Orthorhombic WVC2 from first principles

This crystal was built from WMoC2 (Pmm2) by replacing Mo by V.

Method
PBEsol: plane-wave DFT (Quantum ESPRESSO), gave the structure
MACE-MPA-0: machine-learned potential, relaxed for itself

Computing times, on virtual CPUs of a shared server
Method | k-points | One run
PBEsol (Quantum ESPRESSO) | 12×12×7 | 1.9 min on 2 CPUs
r2SCAN (VASP) | 12×12×7 | not given
MACE-MPA-0 | n/a | under 1 s on 1 CPU
One run is the wall time to compute the 4-atom cell from scratch, at fixed geometry with those k-points, plus any analysis of its bands, orbitals and charges, which differs between methods.

The density of states is a broadened average over interpolated bands, and can be 20% or more from the value at the Fermi level itself. The formation energy's elemental references include diamond-cubic C. The Fermi velocity is from interpolated bands, which at times puts it 10 to 20% too low.

Properties
Property | PBEsol | MACE-MPA-0
Formation energy (eV/atom) | −0.166 | −0.184
Volume per atom (Å³) | 9.69 | 9.84
Bulk modulus (GPa) | n/a | 398
Density of states at E_F (states/eV per atom) | 0.72 | n/a
Mean Fermi velocity (10⁵ m/s) | 3.1 | n/a

It has no band gap in PBEsol, and the states at the Fermi level are mainly V d and W d.

Stability
At 0 K, MACE-MPA-0 finds no imaginary vibration in a supercell of 32 atoms.

Structure
data_WVC2
_symmetry_space_group_name_H-M 'Pmm2'
_symmetry_Int_Tables_number 25
_cell_length_a 2.758
_cell_length_b 2.851
_cell_length_c 4.928
_cell_angle_alpha 90
_cell_angle_beta 90
_cell_angle_gamma 90
loop_
_atom_site_label
_atom_site_fract_x
_atom_site_fract_y
_atom_site_fract_z
C1 0 0 0.9936
C2 0 0.5 0.5071
V1 0.5 0.5 0.8353
W1 0.5 0 0.3307